Relaxed structures: Pb3Cd3S5Se

One point defect at a time was put into Pb3Cd3S5Se: S vacancy (site 4 of 5); Cd vacancy (site 2 of 3). The perfect cell has 24 atoms. Its lattice was held, and the atoms relaxed.

A neutral S vacancy (site 4 of 5) in Pb3Cd3S5Se (P1), 24-atom cell, relaxed in r2SCAN:
23
Lattice="2.3532 4.0559 -6.6284 -2.3534 4.0572 6.6291 8.2492 -2.028 6.6328" pbc="T T T"
Pb 4.638 4.052 -3.339
S 2.123 4.059 -1.818
Se 5.955 2.049 -1.628
Pb 3.455 2.042 -0.023
Pb 3.502 6.077 -0.032
Cd 0.02 4.213 0.105
Cd 0.071 7.938 0.085
Cd 7 4.077 0.19
S 8.35 2.129 1.222
S 0.86 2.06 1.452
S 4.712 4.081 1.63
S 1.18 6.065 1.609
Pb 6.216 1.905 3.287
Pb 2.293 4.053 3.297
Cd 8.641 0.017 4.101
S -0.34 4.11 4.859
Se 3.861 1.978 5.061
S 7.271 3.997 5.063
Cd 4.935 4.032 6.682
S 5.983 1.9 8.09
S 2.547 4.042 8.193
Cd 7.062 0.049 9.881
Pb 3.784 2.152 9.929

A neutral S vacancy (site 4 of 5) in Pb3Cd3S5Se (P1), 24-atom cell, relaxed in PBEsol:
23
Lattice="2.3271 4.0189 -6.5486 -2.3283 4.0218 6.55 8.1427 -2.0102 6.5471" pbc="T T T"
Pb 4.61 4.022 -3.315
S 2.07 4.014 -1.787
Se 5.932 2.025 -1.581
Pb 3.406 2.025 -0.035
Pb 3.433 6.017 -0.043
Cd 0.041 4.165 0.075
Cd 0.073 7.88 0.076
Cd 6.924 4.04 0.173
S 8.262 2.127 1.248
S 0.879 2.027 1.464
S 4.677 4.031 1.627
S 1.131 6.014 1.596
Pb 6.111 1.904 3.243
Pb 2.251 4.012 3.261
Cd 8.519 0.002 4.045
S -0.318 4.055 4.792
Se 3.78 1.979 5
S 7.166 3.993 4.979
Cd 4.871 4.01 6.615
S 5.931 1.897 7.948
S 2.475 4.017 8.092
Cd 6.95 0.023 9.742
Pb 3.727 2.108 9.804

A neutral Cd vacancy (site 2 of 3) in Pb3Cd3S5Se (P1), 24-atom cell, relaxed in r2SCAN:
23
Lattice="2.3532 4.0559 -6.6284 -2.3534 4.0572 6.6291 8.2492 -2.028 6.6328" pbc="T T T"
Pb 4.62 4.028 -3.346
S 2.238 4.219 -1.617
Se 5.976 2.007 -1.491
Pb 3.41 6.07 -0.063
Pb 3.416 2.034 -0.032
S 1.184 6.093 1.435
S 0.881 2.003 1.604
S 8.264 2.11 1.564
S 4.651 4.117 1.579
Pb 6.083 1.974 3.306
Pb 2.281 4.092 3.278
S -0.157 3.871 5.029
S 7.097 0.041 5.098
Se 3.565 2.041 5.141
S 7.17 4.023 5.091
Cd 8.215 -2.01 6.606
Cd 8.198 2.008 6.631
Cd 4.962 0.014 6.698
Cd 4.925 4.054 6.796
S 5.959 1.967 8.161
S 2.403 4.018 8.217
Cd 7.039 0.018 9.921
Pb 3.722 2.059 9.939

A neutral Cd vacancy (site 2 of 3) in Pb3Cd3S5Se (P1), 24-atom cell, relaxed in PBEsol:
23
Lattice="2.3271 4.0189 -6.5486 -2.3283 4.0218 6.55 8.1427 -2.0102 6.5471" pbc="T T T"
Pb 4.55 3.984 -3.302
S 2.193 4.14 -1.656
Se 5.892 1.988 -1.487
Pb 3.336 2.017 -0.054
Pb 3.352 6.026 -0.055
S 8.184 2.096 1.524
S 1.072 6.035 1.462
S 0.885 1.997 1.595
S 4.702 3.984 1.62
Pb 5.974 1.975 3.248
Pb 2.236 4.048 3.237
Cd 9.249 4.033 3.25
S -0.176 3.887 4.912
Se 3.61 2.024 5.012
S 7.089 3.994 5.03
S 7.003 0.028 5.076
Cd 8.103 -1.995 6.518
Cd 8.09 1.997 6.539
Cd 4.861 0.019 6.632
Cd 4.848 4.012 6.72
S 5.879 1.944 8.078
S 2.458 4.045 8.14
Pb 3.656 2.044 9.812
